Trigonal Ga5Sb4Bi from first principles

The starting structure is that of GaSb (F-43m), with 1/5 of the Sb replaced by Bi in one ordered arrangement.

How was it computed?
We optimised the atoms and lattice with plane-wave PBE in Quantum ESPRESSO, keeping the symmetry. For comparison we relaxed it with the machine-learned potential SevenNet-l3i5.

Computing times, on virtual CPUs of a shared server
Method | k-points | One run
PBE (Quantum ESPRESSO) | 6×6×6 | 7.2 min on 8 CPUs
SevenNet-l3i5 | n/a | under 1 s on 1 CPU
One run is the wall time to compute the 10-atom cell from scratch, at fixed geometry with those k-points, plus any analysis of its bands, orbitals and charges, which differs between methods.

What does the calculation predict?
Formation energy (eV/atom): PBE gives −0.119, SevenNet-l3i5 gives −0.093
Volume per atom (Å³): PBE gives 30.74, SevenNet-l3i5 gives 30.35
Bulk modulus (GPa): SevenNet-l3i5 gives 24
Highest TO phonon at Γ (cm⁻¹): SevenNet-l3i5 gives 178

It has no band gap in PBE.

What is known of its stability?
At 0 K, PBE in the program VASP finds no imaginary vibration at the zone centre.

Where are the atoms?
The crystal is trigonal (R3m). Its primitive cell in POSCAR format:
Ga5Sb4Bi
1.0
2.2172 3.8402 0
-2.2172 3.8402 0
0 -2.5602 18.0506
Ga Sb Bi
5 4 1
Direct
0.9992 0.9992 0.9977
0.6 0.6 0.7999
0.2007 0.2007 0.602
0.8014 0.8014 0.4041
0.3986 0.3986 0.1957
0.6497 0.6497 0.9492
0.2504 0.2504 0.7513
0.8511 0.8511 0.5532
0.049 0.049 0.1471
0.4499 0.4499 0.3498